Relaxed structures: SnSb2Te4

In a sheet of SnSb2Te4, every Sb atom was replaced by Sc, In or Bi. Each began in the structure of SnSb2Te4, and the atoms and the in-plane lattice relaxed within its symmetry.

A sheet of SnSc2Te4, relaxed in LDA (VASP):
7
Lattice="-4.1417 0 0 2.0709 -3.5868 0 0 0 23.9175" pbc="T T F"
Te 0 0 6.712
Sc 0 -2.391 8.175
Te -2.071 -1.196 10.006
Sn 0 0 11.959
Te 0 -2.391 13.911
Sc -2.071 -1.196 15.742
Te 0 0 17.205

A sheet of SnIn2Te4, unstable to distortion according to a learned potential, relaxed in LDA (VASP):
7
Lattice="-4.23 0 0 2.115 -3.6633 0 0 0 24.0485" pbc="T T F"
Te 0 0 6.769
In 0 -2.442 8.223
Te -2.115 -1.221 10.191
Sn 0 0 12.024
Te 0 -2.442 13.857
In -2.115 -1.221 15.825
Te 0 0 17.279

A sheet of SnBi2Te4, relaxed in LDA (VASP):
7
Lattice="-4.3438 0 0 2.1719 -3.7619 0 0 0 24.5962" pbc="T T F"
Te 0 0 6.743
Bi 0 -2.508 8.436
Te -2.172 -1.254 10.461
Sn 0 0 12.298
Te 0 -2.508 14.135
Bi -2.172 -1.254 16.16
Te 0 0 17.853
